Relaxed structures: ScOs2

In ScOs2, every Os atom was replaced by Mn, Co or Ru. Each began in the structure of ScOs2, and the atoms and the lattice relaxed within its symmetry.

ScOs2 (Fd-3m), relaxed in vdW-DF-cx (VASP):
{"group": "Fd-3m", "origin": 2, "cell": {"a": 7.336}, "sites": [["Os", "16d", 0, 0, 0.5], ["Sc", "8a", 0.125, 0.125, 0.125]]}

ScOs2 (Fd-3m), relaxed in HISS (our DFT code):
{"group": "Fd-3m", "origin": 2, "cell": {"a": 7.308}, "sites": [["Os", "16d", 0, 0, 0.5], ["Sc", "8a", 0.125, 0.125, 0.125]]}

ScMn2 (Fd-3m), spin-polarized, relaxed in vdW-DF-cx (VASP):
{"group": "Fd-3m", "origin": 2, "cell": {"a": 6.855}, "sites": [["Mn", "16d", 0, 0, 0.5], ["Sc", "8a", 0.125, 0.125, 0.125]]}

ScMn2 (Fd-3m), spin-polarized, relaxed in r2SCAN (our DFT code) (doubtful):
{"group": "Fd-3m", "origin": 2, "cell": {"a": 6.973}, "sites": [["Mn", "16d", 0, 0, 0.5], ["Sc", "8a", 0.125, 0.125, 0.125]]}

ScMn2 (Fd-3m), spin-polarized, relaxed in HISS (our DFT code) (doubtful):
{"group": "Fd-3m", "origin": 2, "cell": {"a": 7.948}, "sites": [["Mn", "16d", 0, 0, 0.5], ["Sc", "8a", 0.125, 0.125, 0.125]]}

ScMn2 (Fd-3m), spin-polarized, relaxed in LDA (SIESTA) (doubtful):
{"group": "Fd-3m", "origin": 2, "cell": {"a": 6.78}, "sites": [["Mn", "16d", 0, 0, 0.5], ["Sc", "8a", 0.125, 0.125, 0.125]]}

ScCo2 (Fd-3m), spin-polarized, relaxed in HISS (our DFT code) (doubtful):
{"group": "Fd-3m", "origin": 2, "cell": {"a": 7.004}, "sites": [["Co", "16d", 0, 0, 0.5], ["Sc", "8a", 0.125, 0.125, 0.125]]}

ScCo2 (Fd-3m), spin-polarized, relaxed in LDA (SIESTA) (doubtful):
{"group": "Fd-3m", "origin": 2, "cell": {"a": 6.661}, "sites": [["Co", "16d", 0, 0, 0.5], ["Sc", "8a", 0.125, 0.125, 0.125]]}

ScRu2 (Fd-3m), relaxed in PBEsol (our DFT code):
{"group": "Fd-3m", "origin": 2, "cell": {"a": 7.246}, "sites": [["Ru", "16d", 0, 0, 0.5], ["Sc", "8a", 0.125, 0.125, 0.125]]}

ScRu2 (Fd-3m), relaxed in vdW-DF-cx (VASP):
{"group": "Fd-3m", "origin": 2, "cell": {"a": 7.248}, "sites": [["Ru", "16d", 0, 0, 0.5], ["Sc", "8a", 0.125, 0.125, 0.125]]}

ScRu2 (Fd-3m), relaxed in r2SCAN (our DFT code):
{"group": "Fd-3m", "origin": 2, "cell": {"a": 7.29}, "sites": [["Ru", "16d", 0, 0, 0.5], ["Sc", "8a", 0.125, 0.125, 0.125]]}

ScRu2 (Fd-3m), relaxed in HSE06 (our DFT code):
{"group": "Fd-3m", "origin": 2, "cell": {"a": 7.26}, "sites": [["Ru", "16d", 0, 0, 0.5], ["Sc", "8a", 0.125, 0.125, 0.125]]}

ScRu2 (Fd-3m), relaxed in HISS (our DFT code):
{"group": "Fd-3m", "origin": 2, "cell": {"a": 7.246}, "sites": [["Ru", "16d", 0, 0, 0.5], ["Sc", "8a", 0.125, 0.125, 0.125]]}

ScRu2 (Fd-3m), relaxed in LDA (SIESTA):
{"group": "Fd-3m", "origin": 2, "cell": {"a": 7.208}, "sites": [["Ru", "16d", 0, 0, 0.5], ["Sc", "8a", 0.125, 0.125, 0.125]]}

ScMn2 (Fd-3m), held on the lattice of ScOs2, spin-polarized, relaxed in PBEsol (our DFT code):
{"group": "Fd-3m", "origin": 2, "cell": {"a": 7.318}, "sites": [["Mn", "16d", 0, 0, 0.5], ["Sc", "8a", 0.125, 0.125, 0.125]]}

ScMn2 (Fd-3m), held on the lattice of ScOs2, spin-polarized, relaxed in vdW-DF-cx (VASP):
{"group": "Fd-3m", "origin": 2, "cell": {"a": 7.336}, "sites": [["Mn", "16d", 0, 0, 0.5], ["Sc", "8a", 0.125, 0.125, 0.125]]}

ScMn2 (Fd-3m), held on the lattice of ScOs2, spin-polarized, relaxed in r2SCAN (our DFT code) (doubtful):
{"group": "Fd-3m", "origin": 2, "cell": {"a": 7.353}, "sites": [["Mn", "16d", 0, 0, 0.5], ["Sc", "8a", 0.125, 0.125, 0.125]]}

ScMn2 (Fd-3m), held on the lattice of ScOs2, spin-polarized, relaxed in HSE06 (our DFT code) (doubtful):
{"group": "Fd-3m", "origin": 2, "cell": {"a": 7.328}, "sites": [["Mn", "16d", 0, 0, 0.5], ["Sc", "8a", 0.125, 0.125, 0.125]]}

ScMn2 (Fd-3m), held on the lattice of ScOs2, spin-polarized, relaxed in HISS (our DFT code) (doubtful):
{"group": "Fd-3m", "origin": 2, "cell": {"a": 7.308}, "sites": [["Mn", "16d", 0, 0, 0.5], ["Sc", "8a", 0.125, 0.125, 0.125]]}

ScMn2 (Fd-3m), held on the lattice of ScOs2, spin-polarized, relaxed in LDA (SIESTA) (doubtful):
{"group": "Fd-3m", "origin": 2, "cell": {"a": 7.282}, "sites": [["Mn", "16d", 0, 0, 0.5], ["Sc", "8a", 0.125, 0.125, 0.125]]}
